Relaxed structures: Li2Ca

In Li2Ca, every Ca atom was replaced by Mg or Y. Each began in the structure of Li2Ca, and the atoms and the lattice relaxed within its symmetry.

Li2Ca (Fd-3m), relaxed in LDA (VASP):
{"group": "Fd-3m", "origin": 2, "cell": {"a": 8.499}, "sites": [["Ca", "8b", 0.125, 0.125, 0.625], ["Li", "16c", 0, 0, 0]]}

Li2Mg (Fd-3m), relaxed in LDA (VASP):
{"group": "Fd-3m", "origin": 2, "cell": {"a": 7.645}, "sites": [["Li", "16c", 0, 0, 0], ["Mg", "8b", 0.125, 0.125, 0.625]]}

Li2Y (Fd-3m), relaxed in LDA (VASP):
{"group": "Fd-3m", "origin": 2, "cell": {"a": 8.053}, "sites": [["Li", "16c", 0, 0, 0], ["Y", "8b", 0.125, 0.125, 0.625]]}

Li2Y (Fd-3m), relaxed in r2SCAN (GPAW):
{"group": "Fd-3m", "origin": 2, "cell": {"a": 8.369}, "sites": [["Li", "16c", 0, 0, 0], ["Y", "8b", 0.125, 0.125, 0.625]]}

Li2Y (Fd-3m), held on the lattice of Li2Ca, relaxed in LDA (VASP):
{"group": "Fd-3m", "origin": 2, "cell": {"a": 8.499}, "sites": [["Li", "16c", 0, 0, 0], ["Y", "8b", 0.125, 0.125, 0.625]]}

Li2Y (Fd-3m), held on the lattice of Li2Ca, relaxed in PBEsol (Quantum ESPRESSO):
{"group": "Fd-3m", "origin": 2, "cell": {"a": 8.675}, "sites": [["Li", "16c", 0, 0, 0], ["Y", "8b", 0.125, 0.125, 0.625]]}
